Relaxed structures: Pt3NiGeSi3

Hydrostatic pressure was applied to Pt3NiGeSi3. The atoms and the lattice relaxed at each pressure.

Pt3NiGeSi3 (Pm), relaxed in PBE (VASP):
{"group": "Pm", "cell": {"a": 5.59, "b": 3.576, "c": 6.001, "beta": 90.09}, "sites": [["Ge", "1b", 0.8322, 0.5, 0.5715], ["Ni", "1b", 0.0035, 0.5, 0.1953], ["Pt", "1a", 0.0049, 0, 0.8315], ["Pt", "1a", 0.4907, 0, 0.6944], ["Pt", "1b", 0.494, 0.5, 0.2931], ["Si", "1a", 0.1767, 0, 0.4034], ["Si", "1a", 0.6876, 0, 0.088], ["Si", "1b", 0.3105, 0.5, 0.9228]]}

Pt3NiGeSi3 (Pm), at 4 GPa, relaxed in PBE (VASP):
{"group": "Pm", "cell": {"a": 5.549, "b": 3.547, "c": 5.955, "beta": 90.11}, "sites": [["Ge", "1b", 0.8337, 0.5, 0.5709], ["Ni", "1b", 0.0012, 0.5, 0.1937], ["Pt", "1a", 0.0064, 0, 0.8315], ["Pt", "1a", 0.4927, 0, 0.6938], ["Pt", "1b", 0.4922, 0.5, 0.2951], ["Si", "1a", 0.1743, 0, 0.4033], ["Si", "1a", 0.6873, 0, 0.0884], ["Si", "1b", 0.3122, 0.5, 0.9232]]}

Pt3NiGeSi3 (Pm), at 8 GPa, relaxed in PBE (VASP):
{"group": "Pm", "cell": {"a": 5.512, "b": 3.521, "c": 5.914, "beta": 90.13}, "sites": [["Ge", "1b", 0.8349, 0.5, 0.5704], ["Ni", "1b", 0.9993, 0.5, 0.1924], ["Pt", "1a", 0.0077, 0, 0.8316], ["Pt", "1a", 0.4944, 0, 0.6933], ["Pt", "1b", 0.4907, 0.5, 0.2968], ["Si", "1a", 0.1723, 0, 0.4032], ["Si", "1a", 0.6871, 0, 0.0888], ["Si", "1b", 0.3136, 0.5, 0.9236]]}

Pt3NiGeSi3 (Pm), at 12 GPa, relaxed in PBE (VASP):
{"group": "Pm", "cell": {"a": 5.478, "b": 3.498, "c": 5.878, "beta": 90.16}, "sites": [["Ge", "1b", 0.8361, 0.5, 0.5699], ["Ni", "1b", 0.9976, 0.5, 0.1912], ["Pt", "1a", 0.0088, 0, 0.8317], ["Pt", "1a", 0.4958, 0, 0.6929], ["Pt", "1b", 0.4894, 0.5, 0.2982], ["Si", "1a", 0.1705, 0, 0.403], ["Si", "1a", 0.6869, 0, 0.0892], ["Si", "1b", 0.3149, 0.5, 0.924]]}

Pt3NiGeSi3 (Pm), at 16 GPa, relaxed in PBE (VASP):
{"group": "Pm", "cell": {"a": 5.447, "b": 3.477, "c": 5.846, "beta": 90.19}, "sites": [["Ge", "1b", 0.8371, 0.5, 0.5695], ["Ni", "1b", 0.9962, 0.5, 0.1902], ["Pt", "1a", 0.0097, 0, 0.8318], ["Pt", "1a", 0.4971, 0, 0.6926], ["Pt", "1b", 0.4882, 0.5, 0.2995], ["Si", "1a", 0.169, 0, 0.4028], ["Si", "1a", 0.6866, 0, 0.0895], ["Si", "1b", 0.3161, 0.5, 0.9243]]}
